Relaxed structures: In5P4As

The amount of S in In5P4As was varied, by putting it in place of one P atom (site 1 of 4) in cells of 30 and 10 atoms. In each cell the atoms and the lattice relaxed.

In5P4As (R3m), relaxed in LAK (VASP):
{"group": "R3m", "cell": {"a": 4.26, "c": 52.229}, "sites": [["As", "3a", 0, 0, 0.6497], ["In", "3a", 0, 0, 0.0015], ["In", "3a", 0, 0, 0.1992], ["In", "3a", 0, 0, 0.4009], ["In", "3a", 0, 0, 0.5984], ["In", "3a", 0, 0, 0.8001], ["P", "3a", 0, 0, 0.0512], ["P", "3a", 0, 0, 0.2488], ["P", "3a", 0, 0, 0.4505], ["P", "3a", 0, 0, 0.8497]]}

In5P4As (R3m), relaxed in PBE (SIESTA):
{"group": "R3m", "cell": {"a": 4.269, "c": 52.276}, "sites": [["As", "3a", 0, 0, 0.3502], ["In", "3a", 0, 0, 0.2], ["In", "3a", 0, 0, 0.4015], ["In", "3a", 0, 0, 0.5992], ["In", "3a", 0, 0, 0.8008], ["In", "3a", 0, 0, 0.9984], ["P", "3a", 0, 0, 0.1503], ["P", "3a", 0, 0, 0.5496], ["P", "3a", 0, 0, 0.7511], ["P", "3a", 0, 0, 0.9488]]}

S substituting for P (site 1 of 4) in In5P4As (R3m), 8.33% S, relaxed in PBEsol (VASP):
30
Lattice="0 7.3101 0.011 -6.3041 3.6551 0.0055 0 -2.4108 17.0987" pbc="T T T"
In -4.203 7.317 0.012
As -4.203 2.447 0.878
As -0.008 2.43 0.876
As -2.094 6.085 0.882
In -4.203 2.449 3.531
In -6.3 6.106 3.535
In -2.105 6.106 3.535
P -2.099 1.227 4.327
P -4.203 4.88 4.34
P -0.002 4.882 4.333
In -2.101 1.23 6.886
In -4.203 4.885 6.9
In 0 4.885 6.891
P -0.002 0.005 7.698
P -2.099 3.66 7.704
P -4.203 7.319 7.707
In -0.011 0.006 10.244
In -2.091 3.661 10.25
In -4.203 7.335 10.253
P -4.203 2.459 11.076
P -6.29 6.092 11.082
P -2.116 6.092 11.082
In -4.203 2.401 13.611
In -0.053 2.495 13.609
In -2.048 6.15 13.615
P -2.099 1.238 14.498
S -4.203 4.894 14.481
P -0.002 4.893 14.503
In -2.101 1.248 17.047
In -0.001 4.903 17.052

S substituting for P (site 1 of 4) in In5P4As (R3m), 8.33% S, relaxed in LAK (VASP):
30
Lattice="0 7.4272 0.0092 -6.4108 3.7136 0.0046 0 -2.4542 17.47" pbc="T T T"
In -4.274 7.433 0.011
As -4.274 2.486 0.89
As -0.009 2.47 0.886
As -2.128 6.183 0.891
In -4.274 2.485 3.596
In -6.408 6.196 3.598
In -2.14 6.196 3.598
P -2.136 1.242 4.425
P -4.274 4.957 4.436
P -0.001 4.956 4.43
In -2.139 1.251 7.03
In -4.274 4.966 7.043
In -6.409 8.678 7.039
P -0.002 0.009 7.877
P -2.134 3.722 7.881
P -4.274 7.438 7.888
In -0.008 0.007 10.471
In -2.129 3.721 10.476
In -4.274 7.448 10.483
P -4.274 2.496 11.323
P -6.4 6.191 11.333
P -2.147 6.191 11.333
In -4.274 2.429 13.9
In -0.061 2.528 13.906
In -2.076 6.242 13.911
P -2.138 1.251 14.806
S -4.274 4.967 14.794
P -6.41 8.678 14.816
In -2.138 1.262 17.406
In -6.409 8.69 17.416

S substituting for P (site 1 of 4) in In5P4As (R3m), 8.33% S, relaxed in PBE (SIESTA):
30
Lattice="0 7.4547 0.0108 -6.4301 3.7273 0.0054 0 -2.4595 17.4638" pbc="T T T"
In -4.287 7.461 0.019
As -4.287 2.498 0.897
As -0.01 2.477 0.896
As -2.133 6.205 0.901
In -4.287 2.497 3.607
In -6.428 6.225 3.611
In -2.146 6.225 3.611
P -2.142 1.25 4.425
P -4.287 4.977 4.436
P -0.001 4.977 4.431
In -2.143 1.254 7.034
In -4.287 4.981 7.046
In 0 4.981 7.039
P -0.002 0.005 7.864
P -2.142 3.733 7.87
P -4.287 7.463 7.874
In -0.009 0.008 10.46
In -2.135 3.735 10.466
In -4.287 7.478 10.469
P -4.287 2.506 11.311
P -6.418 6.214 11.317
P -2.156 6.214 11.317
In -4.287 2.441 13.896
In -0.06 2.546 13.894
In -2.083 6.273 13.899
P -2.142 1.261 14.806
S -4.287 4.99 14.791
P -0.002 4.988 14.811
In -2.143 1.272 17.408
In -0.001 4.999 17.414

S substituting for P (site 1 of 4) in In5P4As (R3m), 25% S, relaxed in PBEsol (VASP):
10
Lattice="-2.1239 3.6787 0 2.1239 3.6787 0 2.1239 -1.2262 -17.1072" pbc="T T T"
In 0 2.452 -17.101
As 2.124 1.226 -16.232
In 2.124 1.226 -13.56
P 2.124 3.679 -12.797
In 2.124 3.679 -10.229
P 0 2.452 -9.434
In 0 2.452 -6.877
P 0 4.905 -6.059
In 0 4.905 -3.496
S 2.124 3.679 -2.581

S substituting for P (site 1 of 4) in In5P4As (R3m), 25% S, relaxed in LAK (VASP):
10
Lattice="-2.1558 3.734 0 2.1558 3.734 0 2.1558 -1.2447 -17.5846" pbc="T T T"
In 0 2.489 -17.562
As 2.156 1.245 -16.666
In 2.156 1.245 -13.949
P 2.156 3.734 -13.138
In 2.156 3.734 -10.524
P 0 2.489 -9.709
In 0 2.489 -7.107
P 0 4.979 -6.255
In 0 4.979 -3.604
S 2.156 3.734 -2.595

S substituting for P (site 1 of 4) in In5P4As (R3m), 25% S, relaxed in PBE (SIESTA):
10
Lattice="-2.164 3.7481 0 2.164 3.7481 0 2.164 -1.2494 -17.5872" pbc="T T T"
In 0 2.499 -17.558
As 2.164 1.249 -16.663
In 2.164 1.249 -13.937
P 2.164 3.748 -13.143
In 2.164 3.748 -10.525
P 0 2.499 -9.713
In 0 2.499 -7.103
P 0 4.997 -6.255
In 0 4.997 -3.616
S 2.164 3.748 -2.615
